Relaxed structures: Hf4ZrS10

In Hf4ZrS10, every Hf atom was replaced by V, Mo or Sn. Each began in the structure of Hf4ZrS10, and the atoms and the lattice relaxed within its symmetry.

Sn4ZrS10 (P-3m1), relaxed in rev-vdW-DF2 (VASP):
{"group": "P-3m1", "cell": {"a": 3.68, "c": 29.254}, "sites": [["S", "2d", "1/3", "2/3", 0.0495], ["S", "2d", "1/3", "2/3", 0.2498], ["S", "2d", "1/3", "2/3", 0.4503], ["S", "2d", "1/3", "2/3", 0.6513], ["S", "2d", "1/3", "2/3", 0.8517], ["Sn", "2c", 0, 0, 0.199], ["Sn", "2c", 0, 0, 0.3995], ["Zr", "1a", 0, 0, 0]]}

V4ZrS10 (P-3m1), held on the lattice of Hf4ZrS10, spin-polarized, relaxed in rev-vdW-DF2 (VASP):
{"group": "P-3m1", "cell": {"a": 3.621, "c": 29.117}, "sites": [["S", "2d", "1/3", "2/3", 0.051], ["S", "2d", "1/3", "2/3", 0.2593], ["S", "2d", "1/3", "2/3", 0.4494], ["S", "2d", "1/3", "2/3", 0.6383], ["S", "2d", "1/3", "2/3", 0.8287], ["V", "2c", 0, 0, 0.215], ["V", "2c", 0, 0, 0.4054], ["Zr", "1a", 0, 0, 0]]}
